Monoclinic InAl2As2Sb from first principles

This crystal was derived from GaAl2As2Sb (Pm; itself made from AlAs by substitution) by replacing Ga by In.

HSE06: hybrid DFT (our DFT code), gave the structure
r2SCAN: meta-GGA DFT (our DFT code), relaxed for itself
PBEsol+SOC: plane-wave DFT (VASP), at the HSE06 geometry

Computing times, on virtual CPUs of a shared AMD EPYC server
Method | k-points | One run
HSE06 (our DFT code) | 3×5×2 | 90 s on 2 CPUs
r2SCAN (our DFT code) | 3×6×2 | 68 s on 1 CPU
PBEsol+SOC (VASP) | 3×6×2 | not given
mBJ (VASP) | 3×6×2 | not given
B1WC (VASP) | 2×3×1 | not given
One run is the wall time to compute the 12-atom cell from scratch, at fixed geometry with those k-points, plus any analysis of its bands, orbitals and charges, which differs between methods. Semilocal runs correct the energies, forces and stresses of HSE06 (our DFT code) for a coarse k-mesh, and a single run's time leaves them out.

The HSE06 k-mesh is coarse, which can put its gap about 0.05 eV off.

The crystal is monoclinic (Pm). Its primitive cell in extended XYZ format, in Å:
12
Lattice="7.3272 0 0.0188 0 4.2098 0 0.0265 0 10.3313" pbc="T T T"
Al 2.495 0 3.355
Al 3.613 2.105 10.286
Al 4.765 0 6.906
Al 6.066 2.105 3.694
In 0.108 0 0.103
In 1.382 2.105 6.687
As 1.267 2.105 4.056
As 2.601 0 0.862
As 3.758 2.105 7.799
As 4.825 0 4.425
Sb 7.264 0 7.689
Sb 5.964 2.105 1.072

Method | Band gap (eV) | Formation energy (eV/atom) | Volume per atom (Å³) | Harmonic-mean electron mass (m_e)
HSE06 | 0.87 | −0.400 | 26.56 | n/a
r2SCAN | 0.64 | −0.404 | 26.56 | 0.121
PBEsol+SOC | 0.10 | n/a | n/a | n/a

In HSE06 the gap is direct. PBEsol in our DFT code disagrees on the formation energy, giving −0.231 eV/atom. The machine-learned potential MACE-MPA-0 disagrees on the formation energy, giving −0.271 eV/atom. MS-PBEl in the program VASP has no result, as its relaxation didn't settle in 14 steps.

At 0 K, HSE06 finds no imaginary vibration at the zone centre.